Trigonal V2SSe3 from first principles

V2SSe3 was derived from Mo2SSe3 (P3m1; itself made from MoSe2 by substitution) by rearranging the S and Se atoms into a pattern of space group P-3m1, then replacing Mo by V.

Method
The geometry is from PBE+D3(BJ) (our DFT code, 420 eV cutoff) under symmetry constraints. Single-point runs followed with r2SCAN (our DFT code) and LDA (VASP).

Computing times, on virtual CPUs of a shared Intel Xeon (Granite Rapids) server
Method | k-points | One run
PBE+D3(BJ) (our DFT code) | 12×12×1 | 2.1 min on 2 CPUs
LDA (VASP) | 12×12×1 | not given
r2SCAN (our DFT code) | 12×12×1 | 1.9 min on 4 CPUs
HSE06 (our DFT code) | 7×7×1 | 4.8 min on 6 CPUs
One run is the wall time to compute the 12-atom cell from scratch, at fixed geometry with those k-points, plus any analysis of its bands, orbitals and charges, which differs between methods.

The density of states is a broadened average over interpolated bands, and can be 20% or more from the value at the Fermi level itself. The formation energy's elemental references include the S8 molecule. Bulk V2SSe3 was computed with parallel spins. At its relaxed geometry under PBE+D3(BJ), the lower of two antiparallel starts ends within 15 meV per magnetic atom, so the true order is left open.

Structure
The crystal is trigonal (P-3m1). Its primitive cell in POSCAR format:
V2SSe3
1.0
3.251 0 0
-1.6255 2.8155 0
0 0 24.301
S Se V
2 6 4
Direct
0 0 0.1878
0.6667 0.3333 0.8122
0 0 0.6931
0.6667 0.3333 0.4388
0.6667 0.3333 0.9375
0.6667 0.3333 0.3069
0 0 0.0625
0 0 0.5612
0 0 0.3728
0 0 0.8698
0.6667 0.3333 0.1302
0.6667 0.3333 0.6272

Stability
At 0 K, PBE+D3(BJ) finds no imaginary vibration at the zone centre.

Properties
Formation energy (eV/atom): PBE+D3(BJ) gives −0.769
Spin moment per atom (μB): PBE+D3(BJ) gives 0.28, r2SCAN gives 0.31, LDA gives 0.22
Volume per atom (Å³): PBE+D3(BJ) gives 18.54
Bulk modulus (GPa): PBE+D3(BJ) gives 49
Density of states within 0.4 eV of E_F (states/eV per atom): PBE+D3(BJ) gives 0.48, r2SCAN gives 0.22, LDA gives 0.67

It has no band gap in PBE+D3(BJ), and the states at the Fermi level are mainly V d.